Triclinic NaLi3H12Si8O24 from first principles

NaLi3H12Si8O24 was built from NaH3Si2O6 (Fdd2) by replacing 75% of the Na by Li in an ordered pattern. The last r2SCAN run on this cell left a force of 0.12 eV/Å, so it isn't at rest in the electronic state that this run found.

We optimised the atoms and lattice with plane-wave r2SCAN. We then ran the hybrid HSE06 on the result.

Computing times, on virtual CPUs of a shared AMD EPYC server
Method | k-points | One run
r2SCAN | 3×3×3 | 2.1 min on 2 CPUs
r2SCAN+D3(BJ) | 3×3×3 | 73 s on 2 CPUs
HSE06 | 2×2×2 | 71 s on 2 CPUs
DD-r2SCANH | 2×2×2 | 2.2 min on 2 CPUs
One run is the wall time to compute the 48-atom cell from scratch, at fixed geometry with those k-points, plus any analysis of its bands, orbitals and charges, which differs between methods. One run of DD-r2SCANH leaves out the run for its permittivity.

The crystal is triclinic (P1). Its primitive cell in extended XYZ format, in Å:
48
Lattice="-0.0476 9.083 3.5024 7.6716 -0.035 3.4805 7.6376 9.0433 -0.0098" pbc="T T T"
H 11.182 6.54 3.432
H 4.005 11.607 3.43
H 8.065 11.101 5.141
H 7.411 6.953 5.225
H 11.333 15.554 5.395
H 11.509 11.622 5.361
H 7.926 11.032 3.591
H 7.713 6.923 3.697
H 2.389 5.955 1.433
H 5.149 3.132 1.419
H 9.066 10.478 6.669
H 13.778 16.618 6.684
O 8.663 7.561 1.172
O 6.595 10.511 1.153
O 10.362 12.091 3.003
O 4.869 6.037 2.988
O 9.072 14.138 3.94
O 6.157 3.956 3.92
O 9.96 9.56 2.215
O 5.254 8.562 2.242
O 11.295 14.997 6.19
O 11.536 12.188 6.15
O 7.98 10.475 4.384
O 7.658 7.524 4.458
O 3.008 7.325 1.487
O 4.52 1.824 1.452
O 8.474 2.772 3.209
O 6.772 15.305 3.217
O 2.023 5.004 1.319
O 5.554 4.079 1.302
O 1.783 9.574 3.076
O 13.404 8.462 3.076
O 3.521 7.902 4.082
O 11.727 10.214 4.038
O 7.867 12.412 2.29
O 7.376 5.675 2.3
Li 9.234 8.746 4.72
Li 9.921 4.19 2.969
Li 5.287 13.915 2.99
Na 6.002 9.262 4.426
Si 9.759 17.737 4.378
Si 13.103 9.396 4.348
Si 9.255 13.2 2.624
Si 5.969 4.91 2.619
Si 7.904 15.223 4.334
Si 7.329 2.866 4.309
Si 11.091 10.695 2.601
Si 4.113 7.429 2.619

At 0 K, r2SCAN finds no imaginary vibration at the zone centre.

Band gap (eV): r2SCAN gives 5.96, HSE06 gives 7.11
Formation energy (eV/atom): r2SCAN gives −2.189
Volume per atom (Å³): r2SCAN gives 10.16
Mean static permittivity: r2SCAN gives 5.4

In r2SCAN the gap is nearly direct; the valence edge is mainly O p. The hybrid DD-r2SCANH in a DFT program disagrees on the band gap, giving 9.81 eV.